Crystal record: Cu4MoWSe8 (I-4m2)

This crystal was modelled from Cu2MoSe4 (P-42m) by replacing 50% of the Mo by W in an ordered pattern.

How was it computed?
VASP relaxed the cell in r2SCAN+rVV10, with PBE PAW potentials (Cu, Se, Mo_sv, W_sv), a 500 eV cutoff, Gaussian smearing of 0.02 eV. That geometry also served for the hybrid HSE06 (VASP) and the hybrid DD-RSH-CAM (VASP). A copy was also relaxed with rev-vdW-DF2 (Quantum ESPRESSO).

Computing times, on virtual CPUs of a shared Intel Xeon server
Method | k-points | One run
r2SCAN+rVV10 (VASP) | 5×5×5 | not given
rev-vdW-DF2 (Quantum ESPRESSO) | 5×5×5 | 5.9 min on 8 CPUs
r2SCAN (GPAW) | 5×5×5 | not given
v2-sregTM (VASP) | 5×5×5 | not given
DD-RSH-CAM (VASP) | 3×3×3 | not given
HSE06 (VASP) | 3×3×3 | not given
One run is the wall time to compute the 14-atom cell from scratch, at fixed geometry with those k-points, plus any analysis of its bands, orbitals and charges, which differs between methods. One run of DD-RSH-CAM (VASP) leaves out the run for its permittivity.

The DD-RSH-CAM k-mesh misses a band edge, which was reached by a step of 0.08 eV along the r2SCAN+rVV10 bands. Spin-orbit coupling is left out of the properties listed below, though the crystal holds W. DD-RSH-CAM is a range-separated dielectric-dependent hybrid on PBE, with full exact exchange at short range and a share 1/ε∞ at long range. Its range is here the published mean, and isn't fitted. By the cell's electronic permittivity in PBEsol, 1/ε∞ is 13.3%.

Where are the atoms?
Tetragonal, I-4m2 (No. 119), with a = 7.799 Å, c = 10.995 Å
Cu 8g (0.251, 0.251, 0)
Se 8i (0, 0.243, 0.1285), 8i (0.244, 0, 0.3721)
W 2a (0, 0, 0)
Mo 2b (0, 0, 1/2)

What does the calculation predict?
Property | Method and value
Band gap (eV) | r2SCAN+rVV10 gives 0.93, HSE06 gives 1.50, rev-vdW-DF2 gives 0.73, DD-RSH-CAM gives 1.72
Formation energy (eV/atom) | r2SCAN+rVV10 gives −0.376, rev-vdW-DF2 gives −0.288
Volume per atom (Å³) | r2SCAN+rVV10 gives 23.88, rev-vdW-DF2 gives 23.76
Harmonic-mean electron mass (m_e) | r2SCAN+rVV10 gives 0.997

In r2SCAN+rVV10 the gap is indirect; the valence edge is mainly Se p and Cu d; the conduction edge is mainly Mo d, Se p and Cu d.